Relaxed structures: CaMg6Cu6

One point defect at a time was put into CaMg6Cu6: Mg vacancy (12-fold site); Ca-on-Mg antisite (12-fold site); Mg vacancy (14-fold site). The perfect cell has 39 atoms. Its lattice was held, and the atoms relaxed.

A neutral Mg vacancy (12-fold site) in CaMg6Cu6 (P6/mmm), 39-atom cell, relaxed in r2SCAN:
{"group": "P-62m", "cell": {"a": 9.063, "c": 9.175}, "sites": [["Ca", "3f", 0, 0.7494, 0], ["Cu", "6i", 0, 0.1661, 0.2471], ["Cu", "12l", 0.1702, 0.4968, 0.2451], ["Mg", "1b", 0, 0, 0.5], ["Mg", "2c", "1/3", "2/3", 0], ["Mg", "2d", "1/3", "2/3", 0.5], ["Mg", "3f", 0, 0.3854, 0], ["Mg", "3g", 0, 0.3345, 0.5], ["Mg", "6i", 0, 0.6592, 0.3357]]}

A neutral Mg vacancy (12-fold site) in CaMg6Cu6 (P6/mmm), 39-atom cell, relaxed in PBEsol:
{"group": "P-62m", "cell": {"a": 9.019, "c": 9.135}, "sites": [["Ca", "3f", 0, 0.7506, 0], ["Cu", "6i", 0, 0.1662, 0.2463], ["Cu", "12l", 0.1701, 0.497, 0.2458], ["Mg", "1b", 0, 0, 0.5], ["Mg", "2c", "1/3", "2/3", 0], ["Mg", "2d", "1/3", "2/3", 0.5], ["Mg", "3f", 0, 0.3847, 0], ["Mg", "3g", 0, 0.3341, 0.5], ["Mg", "6i", 0, 0.6598, 0.3343]]}

A neutral Ca-on-Mg antisite (12-fold site) in CaMg6Cu6 (P6/mmm), 39-atom cell, relaxed in r2SCAN:
{"group": "P-62m", "cell": {"a": 9.063, "c": 9.175}, "sites": [["Ca", "1a", 0, 0, 0], ["Ca", "3f", 0, 0.6616, 0], ["Cu", "6i", 0, 0.1718, 0.2507], ["Cu", "12l", 0.1669, 0.5006, 0.2417], ["Mg", "1b", 0, 0, 0.5], ["Mg", "2c", "1/3", "2/3", 0], ["Mg", "2d", "1/3", "2/3", 0.5], ["Mg", "3f", 0, 0.3384, 0], ["Mg", "3g", 0, 0.338, 0.5], ["Mg", "6i", 0, 0.667, 0.3388]]}

A neutral Ca-on-Mg antisite (12-fold site) in CaMg6Cu6 (P6/mmm), 39-atom cell, relaxed in PBEsol:
{"group": "P-62m", "cell": {"a": 9.019, "c": 9.135}, "sites": [["Ca", "1a", 0, 0, 0], ["Ca", "3f", 0, 0.661, 0], ["Cu", "6i", 0, 0.1711, 0.2508], ["Cu", "12l", 0.1668, 0.5006, 0.2423], ["Mg", "1b", 0, 0, 0.5], ["Mg", "2c", "1/3", "2/3", 0], ["Mg", "2d", "1/3", "2/3", 0.5], ["Mg", "3f", 0, 0.3373, 0], ["Mg", "3g", 0, 0.3376, 0.5], ["Mg", "6i", 0, 0.6669, 0.3378]]}

A neutral Mg vacancy (14-fold site) in CaMg6Cu6 (P6/mmm), 39-atom cell, relaxed in r2SCAN:
{"group": "P6mm", "cell": {"a": 9.063, "c": 9.175}, "sites": [["Ca", "1a", 0, 0, 0.727], ["Ca", "2b", "1/3", "2/3", 0.0023], ["Cu", "3c", 0, 0.5, 0.2471], ["Cu", "3c", 0, 0.5, 0.7721], ["Cu", "6e", 0.1703, 0.3406, 0.257], ["Cu", "6e", 0.1792, 0.3584, 0.7659], ["Mg", "1a", 0, 0, 0.2907], ["Mg", "2b", "1/3", "2/3", 0.3422], ["Mg", "2b", "1/3", "2/3", 0.6568], ["Mg", "6d", 0, 0.3143, 0.0118], ["Mg", "6d", 0, 0.3334, 0.5087]]}

A neutral Mg vacancy (14-fold site) in CaMg6Cu6 (P6/mmm), 39-atom cell, relaxed in PBEsol:
{"group": "P6mm", "cell": {"a": 9.019, "c": 9.135}, "sites": [["Ca", "1a", 0, 0, 0.7265], ["Ca", "2b", "1/3", "2/3", 0.001], ["Cu", "3c", 0, 0.5, 0.2478], ["Cu", "3c", 0, 0.5, 0.772], ["Cu", "6e", 0.1705, 0.341, 0.2577], ["Cu", "6e", 0.1787, 0.3574, 0.7656], ["Mg", "1a", 0, 0, 0.2867], ["Mg", "2b", "1/3", "2/3", 0.341], ["Mg", "2b", "1/3", "2/3", 0.6577], ["Mg", "6d", 0, 0.3142, 0.012], ["Mg", "6d", 0, 0.3328, 0.5091]]}
